Relaxed structures: K2H4PN

In K2H4PN, one K atom in 8 (14-fold site) was replaced by Ca, Rb or Ba. All runs used one cell of 32 atoms, in which the atoms and the lattice relaxed.

Ca substituting for K (14-fold site) in K2H4PN (Pm), 1 in 8, relaxed in PBE (VASP):
32
Lattice="0 8.3519 0 5.8555 0 -6.4642 -4.7174 -4.176 -6.6878" pbc="T T T"
Ca 2.049 -1.044 -11.323
K 2.093 3.132 -11.015
N 1.716 -1.044 -8.911
H 2.252 -1.84 -8.528
H 2.252 -0.248 -8.528
K -0.223 0.986 -8.298
K -0.223 5.278 -8.298
N 1.446 3.132 -8.086
H 2.113 2.341 -8.025
N -3.22 3.132 -7.952
H 2.113 3.923 -8.025
H -2.771 2.342 -7.462
H -2.771 3.922 -7.462
N -3.443 -1.044 -7.373
H -2.785 -1.835 -7.287
H -2.785 -0.253 -7.287
H 3.617 1.859 -6.041
H 3.617 4.405 -6.041
H -0.555 -2.15 -5.741
H -0.555 0.062 -5.741
H 4.249 -0.002 -5.457
H 4.249 6.266 -5.457
H -1.244 1.976 -5.445
H -1.244 4.288 -5.445
K 1.311 3.132 -5.05
P 4.221 1.307 -4.853
P 4.221 4.957 -4.853
P -1.27 0.753 -4.678
P -1.27 5.511 -4.678
K 1.714 7.308 -4.104
K -0.331 1.065 -1.494
K -0.331 5.199 -1.494

Rb substituting for K (14-fold site) in K2H4PN (Pm), 1 in 8, relaxed in PBE (VASP):
32
Lattice="0 8.7005 0 6.5129 0 -6.1319 -5.0333 -4.3503 -6.1465" pbc="T T T"
Rb 2.56 -1.088 -10.395
K 2.541 3.263 -10.431
K 0.447 1.102 -7.49
N 2.123 3.263 -7.456
K 0.447 5.423 -7.49
H -2.994 -1.877 -7.38
H -2.994 -0.299 -7.38
N -3.67 3.263 -7.426
N 2.073 -1.088 -7.312
H -3.014 2.474 -7.301
H 2.776 2.474 -7.322
H -3.014 4.051 -7.301
H 2.776 4.052 -7.322
H 2.727 -0.299 -7.174
H 2.727 6.825 -7.174
H -1.399 -2.249 -5.417
H 4.283 0.049 -5.431
H -1.399 0.074 -5.417
H -1.434 2.143 -5.427
H 4.333 2.119 -5.391
H -1.434 4.382 -5.427
H 4.333 4.406 -5.391
H 4.283 6.476 -5.431
P -1.063 1.12 -4.496
P 4.668 1.057 -4.489
P -1.063 5.406 -4.496
P 4.668 5.469 -4.489
K 1.816 3.263 -4.306
K 1.79 7.613 -4.258
K -0.284 1.095 -1.361
N 1.386 3.263 -1.369
K -0.284 5.431 -1.361

Ba substituting for K (14-fold site) in K2H4PN (Pm), 1 in 8, relaxed in PBE (VASP):
32
Lattice="0 8.5772 0 6.2853 0 -6.3247 -4.8716 -4.2886 -6.3533" pbc="T T T"
Ba 2.46 -1.072 -10.842
K 2.444 3.216 -10.781
N 2.236 -1.072 -8.094
K 0.325 1.079 -7.8
N 1.955 3.216 -7.819
K 0.325 5.354 -7.8
H 2.613 2.428 -7.685
H 2.613 4.005 -7.685
H 2.711 -1.868 -7.636
H 2.711 -0.277 -7.636
N -3.584 3.216 -7.574
H -2.997 -1.864 -7.54
N -3.663 -1.072 -7.514
H -2.997 -0.281 -7.54
H -2.964 2.424 -7.335
H -2.964 4.009 -7.335
H -1.028 -2.152 -5.752
H -1.028 0.007 -5.752
H 3.861 1.904 -5.746
H 3.861 4.529 -5.746
H -1.217 2.053 -5.486
H -1.217 4.38 -5.486
H 4.405 -0.025 -5.242
H 4.405 6.458 -5.242
P -1.078 0.907 -4.623
P 4.513 1.273 -4.625
P 4.513 5.16 -4.625
P -1.078 5.526 -4.623
K 1.618 3.216 -4.34
K 1.824 7.505 -4.08
K -0.479 1.023 -1.431
K -0.479 5.41 -1.431
